Relaxed structures: MnNi5Se8

In MnNi5Se8, one Ni atom in 10 (6-fold site) was replaced by Cr, Fe or Cu. All runs used one cell of 28 atoms, in which the atoms and the lattice relaxed.

MnNi5Se8 (I-4m2), spin-polarized, relaxed in PBEsol:
{"group": "I-4m2", "cell": {"a": 6.961, "c": 9.84}, "sites": [["Mn", "2d", 0, 0.5, 0.75], ["Ni", "2a", 0, 0, 0], ["Ni", "8i", 0, 0.2513, 0.3744], ["Se", "8i", 0, 0.2367, 0.6185], ["Se", "8i", 0, 0.2671, 0.1334]]}

MnNi5Se8 (I-4m2), spin-polarized, relaxed in r2SCAN (doubtful):
{"group": "I-4m2", "cell": {"a": 7.159, "c": 10.118}, "sites": [["Mn", "2d", 0, 0.5, 0.75], ["Ni", "2a", 0, 0, 0], ["Ni", "8i", 0, 0.2513, 0.3744], ["Se", "8i", 0, 0.2259, 0.6131], ["Se", "8i", 0, 0.2673, 0.1336]]}

Cr substituting for Ni (6-fold site) in MnNi5Se8 (I-4m2), 1 in 10, spin-polarized, relaxed in PBEsol:
28
Lattice="-4.9671 0 4.9671 -4.9544 0.0124 -4.9544 0.0124 -9.9243 0.0124" pbc="T T T"
Se -3.78 -6.181 -3.78
Ni -6.189 -6.21 -3.684
Cr -3.7 -3.704 -3.7
Se -6.274 -8.581 -3.611
Se -3.644 -1.254 -3.644
Mn -2.446 -7.46 -2.446
Se -8.578 -8.581 -1.307
Se -6.262 -6.279 -1.295
Ni -1.256 -3.726 -1.256
Se -3.639 -3.636 -1.267
Se -1.338 -1.328 -1.338
Ni -3.716 -1.235 -1.253
Ni -6.19 -8.647 -1.223
Ni -8.651 -6.21 -1.222
Se -3.776 -8.739 -1.142
Se -1.141 -6.143 -1.141
Se -6.096 -1.101 -1.129
Ni -0.024 -9.898 -0.024
Ni -4.933 -5.005 0.034
Se -1.202 -3.832 1.14
Se -3.821 -1.114 1.146
Se -6.109 -8.739 1.191
Ni -3.701 -8.668 1.266
Se -6.234 -3.636 1.328
Ni -6.22 -1.235 1.251
Se -3.614 -6.314 1.353
Mn -2.489 -2.441 2.478
Se -3.827 -3.832 3.765

Cr substituting for Ni (6-fold site) in MnNi5Se8 (I-4m2), 1 in 10, spin-polarized, relaxed in r2SCAN (doubtful):
28
Lattice="-5.0811 0 5.0811 -5.0907 -0.0128 -5.0907 -0.0129 -10.1651 -0.0129" pbc="T T T"
Se -3.957 -6.311 -3.957
Cr -3.819 -3.814 -3.819
Se -3.739 -1.288 -3.739
Mn -2.532 -7.636 -2.532
Mn -7.625 -2.517 -2.544
Se -6.446 -6.454 -1.364
Se -1.374 -1.363 -1.374
Ni -6.372 -8.893 -1.291
Ni -1.292 -3.814 -1.292
Se -3.732 -3.726 -1.303
Ni -3.812 -1.276 -1.283
Se -1.156 -6.236 -1.156
Se -3.945 -9.013 -1.149
Se -6.225 -1.147 -1.144
Ni -0.059 -10.137 -0.059
Ni -5.088 -5.153 -0.007
Se -6.23 -9.013 1.136
Se -1.215 -3.946 1.136
Se -3.927 -1.117 1.154
Ni -3.815 -8.891 1.266
Se -1.384 -8.81 1.349
Ni -1.288 -6.37 1.272
Se -6.384 -3.726 1.349
Ni -6.364 -1.276 1.27
Se -3.728 -6.484 1.353
Se -3.732 -8.81 3.698
Ni -3.809 -6.37 3.793
Se -3.945 -3.946 3.866

Fe substituting for Ni (6-fold site) in MnNi5Se8 (I-4m2), 1 in 10, spin-polarized, relaxed in PBEsol (doubtful):
28
Lattice="-4.9409 0 4.9409 -4.9308 0.0063 -4.9308 0.0063 -9.8764 0.0063" pbc="T T T"
Se -3.767 -6.05 -3.767
Se -6.04 -3.781 -3.77
Ni -6.167 -6.172 -3.684
Fe -3.687 -3.692 -3.687
Se -6.242 -8.547 -3.605
Se -3.625 -1.35 -3.625
Mn -2.459 -7.409 -2.459
Se -8.546 -8.547 -1.301
Se -6.248 -6.241 -1.307
Se -3.624 -3.629 -1.345
Se -1.319 -1.335 -1.319
Ni -6.168 -8.62 -1.228
Ni -8.625 -6.172 -1.226
Ni -1.24 -3.705 -1.24
Ni -3.692 -1.244 -1.244
Se -3.775 -8.716 -1.146
Se -1.143 -6.088 -1.143
Se -8.71 -3.781 -1.099
Se -6.076 -1.135 -1.135
Ni -4.928 -4.935 0.013
Ni -0.008 -0.001 -0.008
Se -3.792 -1.143 1.149
Se -6.087 -8.716 1.166
Ni -6.184 -1.244 1.249
Ni -3.69 -8.629 1.251
Se -3.613 -6.255 1.328
Se -6.286 -3.629 1.317
Mn -2.476 -2.464 2.465

Fe substituting for Ni (6-fold site) in MnNi5Se8 (I-4m2), 1 in 10, spin-polarized, relaxed in r2SCAN (doubtful):
28
Lattice="-5.0619 0 5.0619 -5.081 -0.0174 -5.081 -0.0174 -10.1301 -0.0174" pbc="T T T"
Se -3.943 -6.231 -3.943
Ni -6.361 -6.353 -3.818
Fe -3.8 -3.788 -3.8
Se -6.445 -8.796 -3.737
Se -3.738 -1.354 -3.738
Mn -2.539 -7.601 -2.539
Mn -7.596 -2.52 -2.535
Se -8.799 -8.796 -1.383
Se -6.44 -6.436 -1.378
Se -3.747 -3.733 -1.367
Se -1.366 -1.357 -1.366
Ni -6.36 -8.864 -1.298
Ni -8.88 -6.353 -1.299
Ni -1.294 -3.798 -1.294
Ni -3.801 -1.288 -1.29
Se -3.941 -8.984 -1.167
Se -1.157 -6.221 -1.157
Se -6.215 -1.139 -1.153
Ni -0.046 -10.122 -0.046
Ni -5.086 -5.119 -0.024
Se -6.229 -8.984 1.121
Se -1.161 -3.917 1.145
Se -3.915 -1.159 1.147
Ni -3.808 -8.867 1.254
Se -3.723 -6.43 1.339
Se -6.429 -3.733 1.315
Ni -6.351 -1.288 1.261
Se -3.917 -3.917 3.901

Cu substituting for Ni (6-fold site) in MnNi5Se8 (I-4m2), 1 in 10, spin-polarized, relaxed in PBEsol:
28
Lattice="-4.931 0 4.931 -4.9453 -0.0156 -4.9453 -0.0156 -9.8735 -0.0156" pbc="T T T"
Se -3.799 -6.183 -3.799
Cu -3.708 -3.703 -3.708
Se -6.279 -8.574 -3.637
Se -3.626 -1.259 -3.626
Mn -2.476 -7.412 -2.476
Mn -7.409 -2.475 -2.478
Se -8.568 -8.574 -1.348
Ni -6.193 -8.641 -1.262
Se -6.266 -6.273 -1.335
Ni -1.253 -3.703 -1.253
Se -3.626 -3.618 -1.276
Se -1.335 -1.325 -1.335
Se -3.785 -8.707 -1.175
Se -1.174 -6.11 -1.174
Se -6.103 -1.165 -1.172
Ni -3.706 -1.241 -1.245
Ni -0.037 -9.871 -0.037
Ni -4.945 -4.964 -0.014
Se -6.106 -8.707 1.146
Ni -3.701 -8.636 1.23
Ni -1.255 -6.187 1.235
Se -1.229 -3.781 1.152
Ni -6.176 -1.241 1.225
Se -3.765 -1.16 1.166
Se -3.622 -6.273 1.309
Se -6.207 -3.618 1.305
Ni -3.696 -6.187 3.676
Se -3.779 -3.781 3.702

Cu substituting for Ni (6-fold site) in MnNi5Se8 (I-4m2), 1 in 10, spin-polarized, relaxed in r2SCAN (doubtful):
28
Lattice="-5.0614 0 5.0614 -5.085 -0.022 -5.085 -0.0221 -10.1228 -0.0221" pbc="T T T"
Se -3.966 -6.287 -3.966
Cu -3.807 -3.8 -3.807
Se -3.724 -1.297 -3.724
Mn -2.557 -7.593 -2.557
Mn -7.611 -2.547 -2.55
Se -6.442 -6.436 -1.381
Se -1.368 -1.351 -1.368
Ni -6.371 -8.868 -1.31
Ni -1.288 -3.798 -1.288
Se -3.722 -3.709 -1.311
Ni -3.8 -1.275 -1.283
Se -3.949 -8.977 -1.164
Se -1.17 -6.221 -1.17
Se -6.217 -1.16 -1.155
Ni -5.086 -5.086 -0.025
Ni -0.014 -0.004 -0.014
Se -6.225 -8.977 1.112
Se -1.205 -3.931 1.128
Se -3.915 -1.126 1.146
Ni -3.814 -8.854 1.248
Se -1.386 -8.781 1.332
Se -3.729 -6.443 1.332
Ni -1.293 -6.343 1.254
Se -6.373 -3.709 1.34
Ni -6.344 -1.275 1.262
Se -3.729 -8.781 3.675
Ni -3.807 -6.343 3.768
Se -3.934 -3.931 3.856
